Relaxed structures: AuIn2

One point defect at a time was put into AuIn2: Au vacancy; Au interstitial; H interstitial. The perfect cell has 24 atoms. Its lattice was held, and the atoms relaxed.

A neutral Au vacancy in AuIn2 (Fm-3m), 24-atom cell, relaxed in PBEsol (GPAW):
{"group": "Fm-3m", "cell": {"a": 13.045}, "sites": [["Au", "4b", 0, 0, 0.5], ["Au", "24d", 0, 0.25, 0.25], ["In", "32f", 0.119, 0.119, 0.119], ["In", "32f", 0.1259, 0.1259, 0.3741]]}

A neutral Au interstitial in AuIn2 (Fm-3m), 24-atom cell, relaxed in PBEsol (GPAW):
{"group": "Fm-3m", "cell": {"a": 13.045}, "sites": [["Au", "4a", 0, 0, 0], ["Au", "8c", 0.25, 0.25, 0.25], ["Au", "24e", 0, 0, 0.2524], ["In", "32f", 0.1248, 0.1248, 0.3752], ["In", "32f", 0.1281, 0.1281, 0.1281]]}

A neutral H interstitial in AuIn2 (Fm-3m), 24-atom cell, relaxed in PBEsol (GPAW):
25
Lattice="-4.6121 -4.6121 6.5225 -4.6121 4.6121 6.5225 -9.2243 0 0" pbc="T T T"
In -6.898 0.011 1.627
In -2.274 -0.005 1.584
H -7.457 1.738 4.774
In -9.233 -2.321 4.855
In -4.56 -2.331 4.855
In -11.516 -0.038 4.855
In -4.536 2.296 4.885
In -6.879 -0.219 4.991
In -9.414 2.316 4.991
Au -9.209 -4.598 6.511
Au -13.793 -0.014 6.511
Au -9.247 -0.052 6.552
In -13.796 -2.315 8.149
In -9.201 -2.336 8.15
In -11.531 -0.006 8.15
In -6.895 -0.007 8.139
In -13.813 2.309 8.107
In -9.202 2.3 8.139
Au -6.895 -2.324 9.729
Au -11.519 2.301 9.729
Au -6.885 2.31 9.719
Au -11.466 -2.271 9.77
In -16.138 0.023 11.378
In -11.512 0.047 11.407
Au -18.418 0.002 13.017
